Relaxed structures: TiMoSe4

In TiMoSe4, every Ti atom was replaced by V, Zr or Hf. Each began in the structure of TiMoSe4, and the atoms and the lattice relaxed within its symmetry.

TiMoSe4 (Cm), relaxed in rVV10:
{"group": "Cm", "cell": {"a": 12.859, "b": 3.417, "c": 6.017, "beta": 99.51}, "sites": [["Mo", "2a", 0.0006, 0, 0.3346], ["Se", "2a", 0.13, 0.5, 0.2153], ["Se", "2a", 0.1307, 0, 0.7134], ["Se", "2a", 0.369, 0.5, 0.6196], ["Se", "2a", 0.3706, 0, 0.1231], ["Ti", "2a", 0.0001, 0.5, 0.8275]]}

TiMoSe4 (Cm), relaxed in HSE06+D3(BJ):
{"group": "Cm", "cell": {"a": 12.234, "b": 3.299, "c": 5.799, "beta": 99.67}, "sites": [["Mo", "2a", 0.4991, 0.5, 0.6564], ["Se", "2a", 0.1311, 0.5, 0.8764], ["Se", "2a", 0.1377, 0, 0.382], ["Se", "2a", 0.363, 0.5, 0.2827], ["Se", "2a", 0.3682, 0, 0.7851], ["Ti", "2a", 0.5, 0, 0.1838]]}

VMoSe4 (Cm), relaxed in r2SCAN+D3(BJ):
{"group": "Cm", "cell": {"a": 12.673, "b": 3.311, "c": 5.759, "beta": 98.66}, "sites": [["Mo", "2a", 0.4997, 0.5, 0.6659], ["Se", "2a", 0.127, 0, 0.3692], ["Se", "2a", 0.1283, 0.5, 0.882], ["Se", "2a", 0.3709, 0, 0.7961], ["Se", "2a", 0.3734, 0.5, 0.2851], ["V", "2a", 0.4997, 0, 0.1681]]}

VMoSe4 (Cm), relaxed in rVV10:
{"group": "Cm", "cell": {"a": 12.805, "b": 3.367, "c": 5.857, "beta": 98.72}, "sites": [["Mo", "2a", 0.0003, 0, 0.3334], ["Se", "2a", 0.1276, 0, 0.715], ["Se", "2a", 0.1303, 0.5, 0.2044], ["Se", "2a", 0.3704, 0, 0.1176], ["Se", "2a", 0.3721, 0.5, 0.6303], ["V", "2a", 0.0003, 0.5, 0.8329]]}

VMoSe4 (Cm), relaxed in HSE06+D3(BJ):
{"group": "Cm", "cell": {"a": 12.142, "b": 3.238, "c": 5.625, "beta": 98.99}, "sites": [["Mo", "2a", 0.0004, 0, 0.3409], ["Se", "2a", 0.1332, 0.5, 0.2042], ["Se", "2a", 0.1335, 0, 0.7193], ["Se", "2a", 0.3656, 0.5, 0.6287], ["Se", "2a", 0.3679, 0, 0.1145], ["V", "2a", 0.0003, 0.5, 0.8261]]}

ZrMoSe4 (Cm), relaxed in r2SCAN+D3(BJ):
{"group": "Cm", "cell": {"a": 12.91, "b": 3.473, "c": 6.09, "beta": 99.99}, "sites": [["Mo", "2a", 0.0007, 0, 0.3428], ["Se", "2a", 0.1262, 0.5, 0.2273], ["Se", "2a", 0.1358, 0, 0.7063], ["Se", "2a", 0.3646, 0.5, 0.6044], ["Se", "2a", 0.3736, 0, 0.1353], ["Zr", "2a", 0.0001, 0.5, 0.8176]]}

ZrMoSe4 (Cm), relaxed in rVV10:
{"group": "Cm", "cell": {"a": 12.98, "b": 3.524, "c": 6.18, "beta": 100.15}, "sites": [["Mo", "2a", 0.0008, 0, 0.3401], ["Se", "2a", 0.1283, 0.5, 0.2281], ["Se", "2a", 0.1368, 0, 0.7078], ["Se", "2a", 0.3635, 0.5, 0.6041], ["Se", "2a", 0.3715, 0, 0.1335], ["Zr", "2a", 0.0001, 0.5, 0.8202]]}

ZrMoSe4 (Cm), relaxed in HSE06+D3(BJ):
{"group": "Cm", "cell": {"a": 12.406, "b": 3.399, "c": 5.986, "beta": 100.48}, "sites": [["Mo", "2a", 0.001, 0, 0.3456], ["Se", "2a", 0.1308, 0.5, 0.2293], ["Se", "2a", 0.1418, 0, 0.7101], ["Se", "2a", 0.3584, 0.5, 0.6], ["Se", "2a", 0.3691, 0, 0.1327], ["Zr", "2a", 0.5, 0, 0.816]]}

HfMoSe4 (Cm), relaxed in r2SCAN+D3(BJ):
{"group": "Cm", "cell": {"a": 12.903, "b": 3.452, "c": 6.09, "beta": 99.6}, "sites": [["Hf", "2a", 0, 0.5, 0.8282], ["Mo", "2a", 0.0006, 0, 0.3329], ["Se", "2a", 0.1279, 0.5, 0.2252], ["Se", "2a", 0.1323, 0, 0.7039], ["Se", "2a", 0.3679, 0.5, 0.6088], ["Se", "2a", 0.3721, 0, 0.1347]]}

HfMoSe4 (Cm), relaxed in rVV10:
{"group": "Cm", "cell": {"a": 12.958, "b": 3.504, "c": 6.179, "beta": 99.79}, "sites": [["Hf", "2a", 0, 0.5, 0.1712], ["Mo", "2a", 0.4993, 0.5, 0.6674], ["Se", "2a", 0.1299, 0.5, 0.8671], ["Se", "2a", 0.1339, 0, 0.3921], ["Se", "2a", 0.3659, 0.5, 0.2944], ["Se", "2a", 0.37, 0, 0.7741]]}

HfMoSe4 (Cm), relaxed in HSE06+D3(BJ):
{"group": "Cm", "cell": {"a": 12.362, "b": 3.393, "c": 6.001, "beta": 99.99}, "sites": [["Hf", "2a", 0.4998, 0, 0.8284], ["Mo", "2a", 0.001, 0, 0.3325], ["Se", "2a", 0.1333, 0.5, 0.2292], ["Se", "2a", 0.1381, 0, 0.7055], ["Se", "2a", 0.3619, 0.5, 0.604], ["Se", "2a", 0.3669, 0, 0.134]]}

ZrMoSe4 (Cm), held on the lattice of TiMoSe4, relaxed in r2SCAN+D3(BJ):
{"group": "Cm", "cell": {"a": 12.746, "b": 3.364, "c": 5.925, "beta": 99.39}, "sites": [["Mo", "2a", 0.0007, 0, 0.3434], ["Se", "2a", 0.1296, 0.5, 0.2249], ["Se", "2a", 0.1397, 0, 0.7072], ["Se", "2a", 0.3604, 0.5, 0.6062], ["Se", "2a", 0.3704, 0, 0.1342], ["Zr", "2a", 0.0002, 0.5, 0.8178]]}

ZrMoSe4 (Cm), held on the lattice of TiMoSe4, relaxed in rVV10:
{"group": "Cm", "cell": {"a": 12.848, "b": 3.417, "c": 6.02, "beta": 99.54}, "sites": [["Mo", "2a", 0.0007, 0, 0.3419], ["Se", "2a", 0.1311, 0.5, 0.2253], ["Se", "2a", 0.1407, 0, 0.7086], ["Se", "2a", 0.3595, 0.5, 0.606], ["Se", "2a", 0.3688, 0, 0.1326], ["Zr", "2a", 0.0002, 0.5, 0.8193]]}

ZrMoSe4 (Cm), held on the lattice of TiMoSe4, relaxed in HSE06+D3(BJ):
{"group": "Cm", "cell": {"a": 12.239, "b": 3.298, "c": 5.8, "beta": 99.72}, "sites": [["Mo", "2a", 0.0011, 0, 0.3448], ["Se", "2a", 0.1346, 0.5, 0.2268], ["Se", "2a", 0.1454, 0, 0.7108], ["Se", "2a", 0.3542, 0.5, 0.6024], ["Se", "2a", 0.3656, 0, 0.1319], ["Zr", "2a", 0.0001, 0.5, 0.8169]]}
